Orthorhombic Hg2SnSe2Te from first principles

Hg2SnSe2Te was built from Pb2SnSe2Te (Imm2; itself made from PbSe by substitution) by replacing Pb by Hg.

Method
Structure relaxed by PBEsol in the program VASP. Relaxed separately: the machine-learned potential PET-MAD-S 1.6.

Computing times, on virtual CPUs of a shared server
Method | k-points | One run
PBEsol (VASP) | 8×8×8 | not given
r2SCAN (GPAW) | 8×8×8 | 9.5 min on 8 CPUs
PET-MAD-S 1.6 | n/a | under 1 s on 1 CPU
One run is the wall time to compute the 6-atom cell from scratch, at fixed geometry with those k-points, plus any analysis of its bands, orbitals and charges, which differs between methods.

A machine-learned potential finds that this structure, once disturbed, distorts and gains at least 7 meV per atom. The density of states is a broadened average over interpolated bands, and can be 20% or more from the value at the Fermi level itself.

Structure
data_Hg2SnSe2Te
_symmetry_space_group_name_H-M 'Imm2'
_symmetry_Int_Tables_number 44
_cell_length_a 4.159
_cell_length_b 5.824
_cell_length_c 12.53
_cell_angle_alpha 90
_cell_angle_beta 90
_cell_angle_gamma 90
loop_
_atom_site_label
_atom_site_fract_x
_atom_site_fract_y
_atom_site_fract_z
Se1 0 0.5 0.0037
Se2 0.5 0 0.1634
Sn1 0 0 0.6559
Te1 0 0.5 0.3383
Hg1 0 0 0.01
Hg2 0 0 0.3287

Properties
Formation energy (eV/atom): PBEsol gives −0.214, PET-MAD-S 1.6 gives −0.206
Volume per atom (Å³): PBEsol gives 25.29, PET-MAD-S 1.6 gives 26.65
Density of states at E_F (states/eV per atom): PBEsol gives 0.30

It has no band gap in PBEsol.

Stability
At 0 K, PET-MAD-S 1.6 finds almost no stiffness against one strain.